TlHgCl2 (P4/mmm)

TlHgCl2 was derived from TlInI2 (P4/mmm; itself made from TlBr by substitution) by replacing In by Na, then replacing I by Cl, then replacing Na by Hg.

The geometry is from PBEsol (VASP, 450 eV cutoff) under symmetry constraints. Values from the machine-learned potential PET-OMat-S follow a separate relaxation.

Computing times, on virtual CPUs of a shared server
Method | k-points | One run
PBEsol (VASP) | 10×10×5 | 58 s on 1 CPU
r2SCAN (VASP) | 10×10×5 | 3.9 min on 1 CPU
PET-OMat-S | n/a | under 1 s on 1 CPU
One run is the wall time to compute the 4-atom cell from scratch, at fixed geometry with those k-points, plus any analysis of its bands, orbitals and charges, which differs between methods.

A machine-learned potential finds that this structure, once disturbed, distorts and gains at least 214 meV per atom. The density of states is a broadened average over interpolated bands, and can be 20% or more from the value at the Fermi level itself. The Fermi velocity is from interpolated bands, which at times puts it 10 to 20% too low.

Property | Method and value
Formation energy (eV/atom) | PBEsol gives −0.513, PET-OMat-S gives −0.637
Volume per atom (Å³) | PBEsol gives 24.43, PET-OMat-S gives 27.07
Density of states at E_F (states/eV per atom) | PBEsol gives 0.64
Highest phonon at Γ (cm⁻¹) | PBEsol gives 159, PET-OMat-S gives 131
Mean Fermi velocity (10⁵ m/s) | PBEsol gives 2.7

It has no band gap in PBEsol, and the states at the Fermi level are mainly Hg s and Cl p.

At 0 K, PBEsol finds no imaginary vibration at the zone centre, though PET-OMat-S finds it unstable against strain.

The crystal is tetragonal (P4/mmm). Its primitive cell in JSON:
{"lattice_angstrom": [[3.6995, 0.0, 0.0], [0.0, 3.6995, 0.0], [0.0, 0.0, 7.1385]], "species": ["Hg", "Cl", "Cl", "Tl"], "fractional": [[0.0, 0.0, 0.0], [0.5, 0.5, 0.2342], [0.5, 0.5, 0.7658], [0.0, 0.0, 0.5]]}